Relaxed structures: LaY2O4

Biaxial strain was applied to LaY2O4 in the (001) plane. Positive strain is tensile. Indices refer to the conventional cell of the ordered crystal (Cmcm). The atoms and the rest of the lattice relaxed, so that the only stress is the imposed one.

LaY2O4 (Cmcm), relaxed in HISS:
{"group": "Cmcm", "cell": {"a": 3.341, "b": 11.185, "c": 10.972}, "sites": [["La", "4c", 0, 0.1199, 0.75], ["O", "4a", 0, 0, 0], ["O", "4c", 0, 0.4618, 0.75], ["O", "8f", 0, 0.2703, 0.1114], ["Y", "8f", 0, 0.3692, 0.5712]]}

LaY2O4 (Cmcm), -1.5% biaxial strain in the (001) plane, relaxed in r2SCAN:
{"group": "Cmcm", "cell": {"a": 3.307, "b": 11.043, "c": 11.17}, "sites": [["La", "4c", 0, 0.1204, 0.75], ["O", "4a", 0, 0, 0], ["O", "4c", 0, 0.4589, 0.75], ["O", "8f", 0, 0.2722, 0.1115], ["Y", "8f", 0, 0.3696, 0.5709]]}

LaY2O4 (Cmcm), -1.5% biaxial strain in the (001) plane, relaxed in PBEsol:
{"group": "Cmcm", "cell": {"a": 3.284, "b": 10.96, "c": 11.065}, "sites": [["La", "4c", 0, 0.1205, 0.75], ["O", "4a", 0, 0, 0], ["O", "4c", 0, 0.4599, 0.75], ["O", "8f", 0, 0.2727, 0.1125], ["Y", "8f", 0, 0.3698, 0.5707]]}

LaY2O4 (Cmcm), -1.5% biaxial strain in the (001) plane, relaxed in HISS:
{"group": "Cmcm", "cell": {"a": 3.291, "b": 11.015, "c": 11.121}, "sites": [["La", "4c", 0, 0.1205, 0.75], ["O", "4a", 0, 0, 0], ["O", "4c", 0, 0.4587, 0.75], ["O", "8f", 0, 0.2719, 0.1111], ["Y", "8f", 0, 0.3694, 0.5712]]}

LaY2O4 (Cmcm), -1.5% biaxial strain in the (001) plane, relaxed in HSE06:
{"group": "Cmcm", "cell": {"a": 3.295, "b": 11.02, "c": 11.136}, "sites": [["La", "4c", 0, 0.1207, 0.25], ["O", "4a", 0, 0, 0], ["O", "4c", 0, 0.4594, 0.25], ["O", "8f", 0, 0.2722, 0.6117], ["Y", "8f", 0, 0.3696, 0.0711]]}

LaY2O4 (Cmcm), -0.75% biaxial strain in the (001) plane, relaxed in r2SCAN:
{"group": "Cmcm", "cell": {"a": 3.332, "b": 11.127, "c": 11.092}, "sites": [["La", "4c", 0, 0.1202, 0.25], ["O", "4a", 0, 0, 0], ["O", "4c", 0, 0.4606, 0.25], ["O", "8f", 0, 0.2713, 0.6117], ["Y", "8f", 0, 0.3695, 0.0708]]}

LaY2O4 (Cmcm), -0.75% biaxial strain in the (001) plane, relaxed in PBEsol:
{"group": "Cmcm", "cell": {"a": 3.309, "b": 11.044, "c": 10.987}, "sites": [["La", "4c", 0, 0.1203, 0.75], ["O", "4a", 0, 0, 0], ["O", "4c", 0, 0.4616, 0.75], ["O", "8f", 0, 0.2718, 0.1127], ["Y", "8f", 0, 0.3697, 0.5706]]}

LaY2O4 (Cmcm), -0.75% biaxial strain in the (001) plane, relaxed in HISS:
{"group": "Cmcm", "cell": {"a": 3.317, "b": 11.099, "c": 11.045}, "sites": [["La", "4c", 0, 0.1202, 0.75], ["O", "4a", 0, 0, 0], ["O", "4c", 0, 0.4603, 0.75], ["O", "8f", 0, 0.2711, 0.1113], ["Y", "8f", 0, 0.3693, 0.5712]]}

LaY2O4 (Cmcm), -0.75% biaxial strain in the (001) plane, relaxed in HSE06:
{"group": "Cmcm", "cell": {"a": 3.32, "b": 11.104, "c": 11.059}, "sites": [["La", "4c", 0, 0.1204, 0.25], ["O", "4a", 0, 0, 0], ["O", "4c", 0, 0.461, 0.25], ["O", "8f", 0, 0.2713, 0.6118], ["Y", "8f", 0, 0.3695, 0.071]]}

LaY2O4 (Cmcm), +0.75% biaxial strain in the (001) plane, relaxed in r2SCAN:
{"group": "Cmcm", "cell": {"a": 3.383, "b": 11.295, "c": 10.948}, "sites": [["La", "4c", 0, 0.1196, 0.25], ["O", "4a", 0, 0, 0], ["O", "4c", 0, 0.4635, 0.25], ["O", "8f", 0, 0.2698, 0.612], ["Y", "8f", 0, 0.3693, 0.0708]]}

LaY2O4 (Cmcm), +0.75% biaxial strain in the (001) plane, relaxed in PBEsol:
{"group": "Cmcm", "cell": {"a": 3.359, "b": 11.211, "c": 10.842}, "sites": [["La", "4c", 0, 0.1198, 0.25], ["O", "4a", 0, 0, 0], ["O", "4c", 0, 0.4647, 0.25], ["O", "8f", 0, 0.2702, 0.613], ["Y", "8f", 0, 0.3696, 0.0704]]}

LaY2O4 (Cmcm), +0.75% biaxial strain in the (001) plane, relaxed in HISS:
{"group": "Cmcm", "cell": {"a": 3.367, "b": 11.266, "c": 10.903}, "sites": [["La", "4c", 0, 0.1195, 0.75], ["O", "4a", 0, 0, 0], ["O", "4c", 0, 0.4631, 0.75], ["O", "8f", 0, 0.2696, 0.1115], ["Y", "8f", 0, 0.369, 0.5712]]}

LaY2O4 (Cmcm), +0.75% biaxial strain in the (001) plane, relaxed in HSE06:
{"group": "Cmcm", "cell": {"a": 3.371, "b": 11.272, "c": 10.918}, "sites": [["La", "4c", 0, 0.1198, 0.75], ["O", "4a", 0, 0, 0], ["O", "4c", 0, 0.4639, 0.75], ["O", "8f", 0, 0.2699, 0.112], ["Y", "8f", 0, 0.3693, 0.571]]}

LaY2O4 (Cmcm), +1.5% biaxial strain in the (001) plane, relaxed in r2SCAN:
{"group": "Cmcm", "cell": {"a": 3.408, "b": 11.379, "c": 10.881}, "sites": [["La", "4c", 0, 0.1192, 0.25], ["O", "4a", 0, 0, 0], ["O", "4c", 0, 0.4649, 0.25], ["O", "8f", 0, 0.2692, 0.612], ["Y", "8f", 0, 0.3692, 0.0708]]}

LaY2O4 (Cmcm), +1.5% biaxial strain in the (001) plane, relaxed in PBEsol:
{"group": "Cmcm", "cell": {"a": 3.384, "b": 11.294, "c": 10.774}, "sites": [["La", "4c", 0, 0.1195, 0.25], ["O", "4a", 0, 0, 0], ["O", "4c", 0, 0.4661, 0.25], ["O", "8f", 0, 0.2695, 0.613], ["Y", "8f", 0, 0.3695, 0.0704]]}

LaY2O4 (Cmcm), +1.5% biaxial strain in the (001) plane, relaxed in HISS:
{"group": "Cmcm", "cell": {"a": 3.392, "b": 11.35, "c": 10.838}, "sites": [["La", "4c", 0, 0.1191, 0.75], ["O", "4a", 0, 0, 0], ["O", "4c", 0, 0.4644, 0.75], ["O", "8f", 0, 0.269, 0.1115], ["Y", "8f", 0, 0.3688, 0.5713]]}

LaY2O4 (Cmcm), +1.5% biaxial strain in the (001) plane, relaxed in HSE06:
{"group": "Cmcm", "cell": {"a": 3.396, "b": 11.356, "c": 10.853}, "sites": [["La", "4c", 0, 0.1193, 0.75], ["O", "4a", 0, 0, 0], ["O", "4c", 0, 0.4651, 0.75], ["O", "8f", 0, 0.2694, 0.112], ["Y", "8f", 0, 0.3691, 0.571]]}

LaY2O4 (Cmcm), +1.5% biaxial strain in the (001) plane, other dimensions held, relaxed in r2SCAN:
{"group": "Cmcm", "cell": {"a": 3.408, "b": 11.379, "c": 11.019}, "sites": [["La", "4c", 0, 0.1193, 0.25], ["O", "4a", 0, 0, 0], ["O", "4c", 0, 0.4639, 0.25], ["O", "8f", 0, 0.2696, 0.6115], ["Y", "8f", 0, 0.3692, 0.0708]]}

LaY2O4 (Cmcm), +1.5% biaxial strain in the (001) plane, other dimensions held, relaxed in PBEsol:
{"group": "Cmcm", "cell": {"a": 3.384, "b": 11.294, "c": 10.913}, "sites": [["La", "4c", 0, 0.1197, 0.25], ["O", "4a", 0, 0, 0], ["O", "4c", 0, 0.4652, 0.25], ["O", "8f", 0, 0.27, 0.6125], ["Y", "8f", 0, 0.3695, 0.0704]]}

LaY2O4 (Cmcm), +1.5% biaxial strain in the (001) plane, other dimensions held, relaxed in HISS:
{"group": "Cmcm", "cell": {"a": 3.392, "b": 11.35, "c": 10.972}, "sites": [["La", "4c", 0, 0.1193, 0.75], ["O", "4a", 0, 0, 0], ["O", "4c", 0, 0.4635, 0.75], ["O", "8f", 0, 0.2694, 0.111], ["Y", "8f", 0, 0.3689, 0.5713]]}

LaY2O4 (Cmcm), +1.5% biaxial strain in the (001) plane, other dimensions held, relaxed in HSE06:
{"group": "Cmcm", "cell": {"a": 3.396, "b": 11.356, "c": 10.987}, "sites": [["La", "4c", 0, 0.1196, 0.75], ["O", "4a", 0, 0, 0], ["O", "4c", 0, 0.4643, 0.75], ["O", "8f", 0, 0.2697, 0.1115], ["Y", "8f", 0, 0.3692, 0.571]]}
